Trigonal NaAlSe2 from first principles

The starting structure is a calculated one from the Alexandria database (agm002293209).

Method
r2SCAN: meta-GGA DFT (VASP), gave the structure
HSE06: hybrid DFT (VASP), relaxed for itself
PBEsol: plane-wave DFT (VASP), relaxed for itself

Computing times, on virtual CPUs of a shared AMD EPYC server
Method | k-points | One run
r2SCAN (VASP) | 9×9×4 | not given
PBEsol (VASP) | 9×9×4 | not given
MS2 (GPAW) | 9×9×4 | 2 min on 2 CPUs
DSH (VASP) | 5×5×3 | not given
HSE06 (VASP) | 6×6×3 | not given
RPA@r2SCAN (VASP) | n/a | not given
One run is the wall time to compute the 4-atom cell from scratch, at fixed geometry with those k-points, plus any analysis of its bands, orbitals and charges, which differs between methods. One run of DSH (VASP) leaves out the run for its permittivity. Semilocal runs correct the energies, forces and stresses of HSE06 (VASP) for a coarse k-mesh, and a single run's time leaves them out. The RPA's time for a cell covers about twenty starts of its program, on the primitive cell and several k-meshes, which count as one run.

For the thermal conductivity, force constants were fitted to randomly displaced supercells, with k-meshes of their own, for the phonons' Boltzmann equation with three-phonon, four-phonon and isotope scattering. The crystal is perfect, ordered and at its 0 K volume, and conduction and scattering by electrons are left out. With r2SCAN or PBEsol, half of about 90 measured crystals came within a fifth and nine in ten within a factor of 2, not counting the softest and most anharmonic, for which no value is given. Heat that tunnels between modes is added, by Wigner's formula. Where no program gave Born charges under r2SCAN, PBEsol's were used, which in eleven tests changed a value by up to 4%. A learned potential lacks long-range dipole forces, and is typically 10 to 25% from DFT. The HSE06 k-mesh is coarse, which can put its gap about 0.05 eV off.

Structure
The crystal is trigonal (P-3m1). Its primitive cell in extended XYZ format, in Å:
4
Lattice="3.7413 0 0 -1.8707 3.2401 0 0 0 6.8994" pbc="T T T"
Na 0 0 0
Al 0 0 3.45
Se 0 2.16 2.039
Se 1.871 1.08 4.86

Stability
At 0 K, PBEsol finds no imaginary vibration at the zone centre. The RPA's numerical error is about 5 meV per atom in a crystal with a clear gap and 15 in one without, or at times three times that, so it doesn't resolve smaller differences. In RPA@r2SCAN (VASP), at the r2SCAN geometry, this crystal's formation energy from the elements is −1.258 eV/atom.

Properties
Method | Band gap (eV) | Formation energy (eV/atom) | Volume per atom (Å³) | Mean lattice thermal conductivity at 300 K (W/(m K))
r2SCAN | 2.38 | −1.178 | 20.91 | 4.50
HSE06 | 2.73 | −1.134 | 20.94 | n/a
PBEsol | 1.82 | −1.009 | 20.83 | 4.61

In r2SCAN the gap is indirect; the valence edge is mainly Se p.

Experiment
A sample of this composition has been made, with a cell that fits I4/mcm (quoted by Materials Cloud (n.d.)).